Relaxed structures: WMoSe3Te

Sheets with different numbers of (100) layers were taken from layered WMoSe3Te, stacked as in the bulk. Indices refer to the conventional cell of the ordered crystal (C2/m). Each sheet stands free in vacuum, and its atoms and in-plane lattice relaxed.

A sheet of WMoSe3Te (C2/m), 1 layer, relaxed in PBE+D3(BJ) (VASP):
6
Lattice="5.7748 0 0 0 3.3381 0 0 0 16.57" pbc="T T F"
Te 1.059 1.669 6.499
Se 3.944 0 6.733
Mo 2.036 0 8.397
W 4.888 1.669 8.399
Se 1.053 1.669 10.034
Se 3.948 0 10.075

A sheet of WMoSe3Te (C2/m), 2 layers, relaxed in PBE+D3(BJ) (VASP):
12
Lattice="5.7699 0 0 0 3.3354 0 0 0 23.113" pbc="T T F"
Te 1.058 1.668 6.49
Se 3.939 0 6.724
Mo 2.032 0 8.388
W 4.884 1.668 8.39
Se 1.052 1.668 10.026
Se 3.942 0 10.063
Se 4.902 1.668 13.05
Se 2.023 0 13.087
W 3.96 0 14.723
Mo 1.042 1.668 14.725
Se 4.905 1.668 16.389
Te 2.016 0 16.623
